Relaxed structures: GeSi3C3Sn

One point defect at a time was put into GeSi3C3Sn: Ge vacancy; Si-on-Ge antisite. The perfect cell has 32 atoms. Its lattice was held, and the atoms relaxed.

GeSi3C3Sn (Cm), relaxed in r2SCAN (VASP):
{"group": "Cm", "cell": {"a": 12.72, "b": 3.356, "c": 5.923, "beta": 117.28}, "sites": [["C", "2a", 0.0456, 0.5, 0.8805], ["C", "2a", 0.3173, 0, 0.957], ["C", "2a", 0.3238, 0.5, 0.5163], ["Ge", "2a", 0.067, 0, 0.4008], ["Si", "2a", 0.2716, 0, 0.606], ["Si", "2a", 0.4846, 0, 0.1171], ["Si", "2a", 0.4926, 0.5, 0.6892], ["Sn", "2a", 0.2477, 0.5, 0.083]]}

GeSi3C3Sn (Cm), relaxed in PBEsol (VASP):
{"group": "Cm", "cell": {"a": 12.762, "b": 3.306, "c": 5.969, "beta": 117.34}, "sites": [["C", "2a", 0.0458, 0.5, 0.8809], ["C", "2a", 0.3171, 0, 0.9545], ["C", "2a", 0.3241, 0.5, 0.5159], ["Ge", "2a", 0.0679, 0, 0.406], ["Si", "2a", 0.2728, 0, 0.6067], ["Si", "2a", 0.4824, 0, 0.1099], ["Si", "2a", 0.4922, 0.5, 0.6915], ["Sn", "2a", 0.2476, 0.5, 0.0847]]}

A neutral Ge vacancy in GeSi3C3Sn (Cm), 32-atom cell, relaxed in r2SCAN (VASP):
31
Lattice="0 6.7126 0 2.7422 3.3563 -5.2496 -9.9777 3.3563 -5.3155" pbc="T T T"
Ge -7.474 10.069 -8.59
C -4.61 5.05 -7.819
C -4.61 8.375 -7.819
Si -5.674 6.713 -7.359
Si -5.498 10.069 -7.369
Si -2.916 5.055 -6.917
Si -9.124 6.713 -6.906
Si -2.916 8.37 -6.917
C -9.018 4.99 -5.95
C -9.018 8.435 -5.95
C -2.712 6.713 -5.897
C -2.744 10.069 -5.922
C 0.568 5.008 -5.492
C -5.853 6.713 -5.47
C 0.568 8.417 -5.492
C -5.839 10.069 -5.505
Sn -0.715 3.356 -4.864
Sn -7.072 5.024 -4.821
Sn -0.633 6.713 -4.839
Sn -7.072 8.401 -4.821
Si -4.157 3.356 -4.688
Si -4.15 6.713 -4.683
Si 2.252 4.718 -4.635
Si 2.252 8.707 -4.635
Ge -3.855 5.03 -3.141
Ge -3.855 8.396 -3.141
C -0.878 6.713 -2.57
C -0.826 3.356 -2.55
Si -1.769 1.675 -2.079
Si -1.769 5.037 -2.079
Si 0.832 6.713 -1.692

A neutral Ge vacancy in GeSi3C3Sn (Cm), 32-atom cell, relaxed in PBEsol (VASP):
31
Lattice="0 6.6116 0 2.7604 3.3058 -5.2928 -10.002 3.3058 -5.3373" pbc="T T T"
Ge -7.486 9.917 -8.633
C -4.605 4.978 -7.882
C -4.605 8.245 -7.882
Si -5.676 6.612 -7.428
Si -5.501 9.917 -7.417
Si -2.914 4.979 -6.962
Si -2.914 8.245 -6.962
Si -9.143 6.612 -6.946
C -9.042 4.919 -5.968
C -9.042 8.304 -5.968
C -2.746 9.917 -5.955
C -2.705 6.612 -5.929
C 0.583 4.93 -5.53
C -5.866 6.612 -5.527
C 0.583 8.293 -5.53
C -5.85 9.917 -5.545
Sn -0.722 3.306 -4.891
Sn -0.63 6.612 -4.862
Sn -7.095 4.95 -4.846
Sn -7.095 8.273 -4.846
Si -4.168 3.306 -4.723
Si 2.268 4.627 -4.665
Si -4.163 6.612 -4.73
Si 2.268 8.596 -4.665
Ge -3.86 4.958 -3.142
Ge -3.86 8.265 -3.142
C -0.826 3.306 -2.569
C -0.871 6.612 -2.59
Si -1.765 1.651 -2.081
Si -1.765 4.96 -2.081
Si 0.841 6.612 -1.701

A neutral Si-on-Ge antisite in GeSi3C3Sn (Cm), 32-atom cell, relaxed in r2SCAN (VASP):
32
Lattice="0 6.7126 0 2.7422 3.3563 -5.2496 -9.9777 3.3563 -5.3155" pbc="T T T"
Si -7.491 6.713 -8.473
Ge -7.484 10.069 -8.453
C -4.538 5.035 -7.836
C -4.538 8.39 -7.836
Si -5.463 6.713 -7.38
Si -5.446 10.069 -7.366
Si -2.864 5.036 -6.917
Si -2.864 8.389 -6.917
C -9.067 5.034 -5.938
C -2.709 6.713 -5.908
C -9.067 8.391 -5.938
C -2.711 10.069 -5.908
C 0.538 5.034 -5.483
C -5.829 6.713 -5.526
C 0.538 8.391 -5.483
C -5.822 10.069 -5.518
Sn -7.055 5.034 -4.863
Sn -7.055 8.391 -4.863
Sn -0.695 3.356 -4.831
Sn -0.692 6.713 -4.828
Si -4.134 3.356 -4.668
Si -4.138 6.713 -4.675
Si 2.229 5.021 -4.623
Si 2.229 8.404 -4.623
Ge -3.864 5.036 -3.173
Ge -3.864 8.389 -3.173
C -0.912 3.356 -2.551
C -0.913 6.713 -2.548
Si -1.822 1.678 -2.079
Si -1.822 5.035 -2.079
Si 0.771 3.356 -1.642
Si 0.761 6.713 -1.628

A neutral Si-on-Ge antisite in GeSi3C3Sn (Cm), 32-atom cell, relaxed in PBEsol (VASP):
32
Lattice="0 6.6116 0 2.7604 3.3058 -5.2928 -10.002 3.3058 -5.3373" pbc="T T T"
Si -7.502 6.612 -8.492
Ge -7.497 9.917 -8.48
C -4.535 4.959 -7.887
C -4.535 8.264 -7.887
Si -5.456 6.612 -7.421
Si -5.439 9.917 -7.407
Si -2.872 4.96 -6.95
Si -2.872 8.263 -6.95
C -9.086 4.959 -5.964
C -9.086 8.265 -5.964
C -2.706 6.612 -5.944
C -2.708 9.917 -5.944
C -5.835 6.612 -5.57
C -5.829 9.917 -5.562
C 0.554 4.957 -5.537
C 0.554 8.266 -5.537
Sn -0.694 3.306 -4.856
Sn -7.077 4.958 -4.878
Sn -0.69 6.612 -4.854
Sn -7.077 8.265 -4.878
Si -4.148 3.306 -4.731
Si 2.238 4.94 -4.698
Si -4.151 6.612 -4.739
Si 2.238 8.283 -4.698
Ge -3.874 4.961 -3.162
Ge -3.874 8.262 -3.162
C -0.905 3.306 -2.571
C -0.906 6.612 -2.568
Si -1.811 1.652 -2.088
Si -1.811 4.959 -2.088
Si 0.769 3.306 -1.645
Si 0.757 6.612 -1.632
